Ca4ZrO6 (R-3c)

This crystal was derived from Ba4HfO6 (R-3c) by replacing Hf by Zr, then replacing Ba by Ca.

PBEsol: plane-wave DFT (Quantum ESPRESSO), gave the structure
SevenNet-l3i5: machine-learned potential, relaxed for itself

Computing times, on virtual CPUs of a shared server
Method | k-points | One run
PBEsol (Quantum ESPRESSO) | 3×3×3 | 2.9 min on 2 CPUs
SevenNet-l3i5 | n/a | 1.4 s on 1 CPU
One run is the wall time to compute the 22-atom cell from scratch, at fixed geometry with those k-points, plus any analysis of its bands, orbitals and charges, which differs between methods.

In PBEsol, the valence edge lies off the points of symmetry and was only roughly located, which at times puts the hole mass 10% or more off.

Property | Method and value
Band gap (eV) | PBEsol gives 3.52
Formation energy (eV/atom) | PBEsol gives −3.097, SevenNet-l3i5 gives −2.972
Volume per atom (Å³) | PBEsol gives 13.50, SevenNet-l3i5 gives 14.21
Bulk modulus (GPa) | SevenNet-l3i5 gives 86
Harmonic-mean hole mass (m_e) | PBEsol gives 1.73

In PBEsol the gap is indirect; the valence edge is mainly O p; the conduction edge is mainly Ca d and Zr d.

At 0 K, SevenNet-l3i5 finds no imaginary vibration at the zone centre.

data_Ca4ZrO6
_symmetry_space_group_name_H-M 'R-3c'
_symmetry_Int_Tables_number 167
_cell_length_a 9.491
_cell_length_b 9.491
_cell_length_c 11.424
_cell_angle_alpha 90
_cell_angle_beta 90
_cell_angle_gamma 120
loop_
_atom_site_label
_atom_site_fract_x
_atom_site_fract_y
_atom_site_fract_z
O1 0.1909 0.1593 0.1081
Ca1 0 0.6509 0.25
Ca2 0 0 0.25
Zr1 0 0 0

Zr has 6 O at 2.09 Å.